Relaxed structures: Zr2CN

In Zr2CN, one Zr atom in 14 was replaced by Mo, Hf or Ta. All runs used one cell of 28 atoms, in which the atoms and the lattice relaxed.

Mo substituting for Zr in Zr2CN (R-3m), 1 in 14, relaxed in PBEsol (VASP):
{"group": "R3", "cell": {"a": 8.592, "c": 15.937}, "sites": [["C", "3a", 0, 0, 0.3577], ["C", "9b", 0.047, 0.2349, 0.0244], ["C", "9b", 0.142, 0.714, 0.3576], ["Mo", "3a", 0, 0, 0.0951], ["N", "3a", 0, 0, 0.8568], ["N", "9b", 0.0469, 0.2376, 0.5235], ["N", "9b", 0.1439, 0.7119, 0.8567], ["Zr", "3a", 0, 0, 0.6083], ["Zr", "9b", 0.0432, 0.2364, 0.2749], ["Zr", "9b", 0.0506, 0.2411, 0.7741], ["Zr", "9b", 0.1408, 0.7154, 0.1074], ["Zr", "9b", 0.1448, 0.7152, 0.6087]]}

Hf substituting for Zr in Zr2CN (R-3m), 1 in 14, relaxed in PBEsol (VASP):
{"group": "R3", "cell": {"a": 8.624, "c": 15.991}, "sites": [["C", "3a", 0, 0, 0.3572], ["C", "9b", 0.0472, 0.2364, 0.0243], ["C", "9b", 0.1429, 0.7145, 0.3571], ["Hf", "3a", 0, 0, 0.1064], ["N", "3a", 0, 0, 0.8572], ["N", "9b", 0.048, 0.2383, 0.5239], ["N", "9b", 0.1454, 0.7136, 0.8564], ["Zr", "3a", 0, 0, 0.6078], ["Zr", "9b", 0.0476, 0.2381, 0.2746], ["Zr", "9b", 0.0476, 0.2381, 0.7732], ["Zr", "9b", 0.143, 0.7143, 0.6078], ["Zr", "9b", 0.143, 0.7146, 0.1065]]}

Ta substituting for Zr in Zr2CN (R-3m), 1 in 14, relaxed in PBEsol (VASP):
{"group": "R3", "cell": {"a": 8.602, "c": 15.948}, "sites": [["C", "3a", 0, 0, 0.6427], ["C", "9b", 0.048, 0.8095, 0.3094], ["C", "9b", 0.1475, 0.4347, 0.6412], ["N", "3a", 0, 0, 0.1428], ["N", "9b", 0.0456, 0.8138, 0.8111], ["N", "9b", 0.1427, 0.4285, 0.1428], ["Ta", "3a", 0, 0, 0.8981], ["Zr", "3a", 0, 0, 0.3919], ["Zr", "9b", 0.0475, 0.8091, 0.059], ["Zr", "9b", 0.0482, 0.8091, 0.5596], ["Zr", "9b", 0.1415, 0.4292, 0.3918], ["Zr", "9b", 0.1435, 0.4279, 0.8932]]}
